Relaxed structures: Eu2O3

Films of Eu2O3 with (0001) faces were cut to different thicknesses. Each has the bulk's composition, and bare surfaces. The in-plane lattice was held at the bulk's, and all atoms relaxed.

Eu2O3 (P-3m1), spin-polarized, relaxed in PBE (VASP):
{"group": "P-3m1", "cell": {"a": 3.781, "c": 5.951}, "sites": [["Eu", "2d", "1/3", "2/3", 0.2451], ["O", "1a", 0, 0, 0], ["O", "2d", "1/3", "2/3", 0.6479]]}

The (0001) surface of Eu2O3 (P-3m1), 6.0 Å film, spin-polarized, relaxed in PBE (VASP):
5
Lattice="3.7806 0 0 -1.8903 3.2741 0 0 0 17.1914" pbc="T T F"
O 1.89 1.091 6.499
Eu 0 2.183 7.143
O 0 0 8.596
Eu 1.89 1.091 10.048
O 0 2.183 10.692

The (0001) surface of Eu2O3 (P-3m1), 11.9 Å film, spin-polarized, relaxed in PBE (VASP):
10
Lattice="3.7806 0 0 -1.8903 3.2741 0 0 0 23.1427" pbc="T T F"
O 1.89 1.091 6.495
Eu 0 2.183 7.139
O 0 0 8.604
Eu 1.89 1.091 10.053
O 0 2.183 10.691
O 1.89 1.091 12.451
Eu 0 2.183 13.09
O 0 0 14.539
Eu 1.89 1.091 16.004
O 0 2.183 16.647
